NaIrS2 (R3m)

The starting structure is a calculated one from the Alexandria database (agm005113824).

VASP relaxed the cell in r2SCAN, with PBE PAW potentials (Na_pv, S, Ir), a 450 eV cutoff, Gaussian smearing of 0.02 eV. That geometry also served for G0W0@r2SCAN (VASP).

Computing times, on virtual CPUs of a shared Intel Xeon server
Method | k-points | One run
r2SCAN (VASP) | 10×10×10 | 1.9 min on 1 CPU
HLE17 (VASP) | 10×10×10 | 2.2 min on 1 CPU
mBJ (VASP) | 10×10×10 | 7.5 min on 1 CPU
PBEsol0 (VASP) | 6×6×6 | 5.9 min on 8 CPUs
HSE06 (VASP) | 6×6×6 | 5.6 min on 8 CPUs
G0W0@r2SCAN (VASP) | 5×5×5 | 6.9 min on 16 CPUs
evGW0@r2SCAN (VASP) | 4×4×4 | 5.7 min on 12 CPUs
One run is the wall time to compute the 4-atom cell from scratch, at fixed geometry with those k-points, plus any analysis of its bands, orbitals and charges, which differs between methods.

The G0W0@r2SCAN k-mesh misses a band edge, which was reached by a step of 0.19 eV along the r2SCAN bands. Spin-orbit coupling is left out of the gap, though the crystal holds Ir. The formation energy's elemental references include the S8 molecule. A mobility here is the drift mobility that phonons alone allow, with no impurities, defects or alloy disorder; a Hall mobility can be 0.6 to 2 times that. It is from the Boltzmann equation at the r2SCAN geometry, with bands fitted to a separate HSE06 run and spin–orbit coupling added. The phonons and couplings are PBEsol's, as the program for them takes no meta-GGA. The phonons are adjusted to match the speeds of sound and zone-centre vibrations of r2SCAN (VASP), and PBEsol's permittivity is lowered by a rule tuned to measured ones. In tests with r2SCAN the mobility was 0.7 to 1.2 times the highest measured one for the purest crystals (Si, Ge, GaAs and InP). Across 33 crystals this ratio was typically 1.3, as it was with PBEsol, and between 0.8 and 5 in four cases out of five. A change of under about 10% can be numerical.

The crystal is trigonal (R3m). Its primitive cell in POSCAR format:
NaIrS2
1.0
-1.8193 3.1512 0
1.8193 3.1512 0
-1.8193 -1.0504 -6.3284
Na S Ir
1 2 1
Direct
0.9998 0.0004 0.0007
0.437 0.126 0.689
0.2268 0.5463 0.3195
0.8318 0.3364 0.5046

Property | Method and value
Band gap (eV) | r2SCAN gives 1.21, G0W0@r2SCAN gives 1.77
Formation energy (eV/atom) | r2SCAN gives −0.841
Volume per atom (Å³) | r2SCAN gives 18.14
Electron mobility at 300 K (mean over directions), in cm²/(V s) | r2SCAN gives 136

In r2SCAN the gap is indirect; the valence edge is mainly Ir d and S p; the conduction edge is mainly Ir d. The self-consistent evGW0@r2SCAN in the program VASP gives a band gap of 1.78 eV. The hybrid PBEsol0 in the program VASP disagrees on the band gap, giving 2.64 eV. All-electron LDA (VWN) in the program FLEUR disagrees on the band gap, giving 0.74 eV.

At 0 K, r2SCAN finds no imaginary vibration at the zone centre.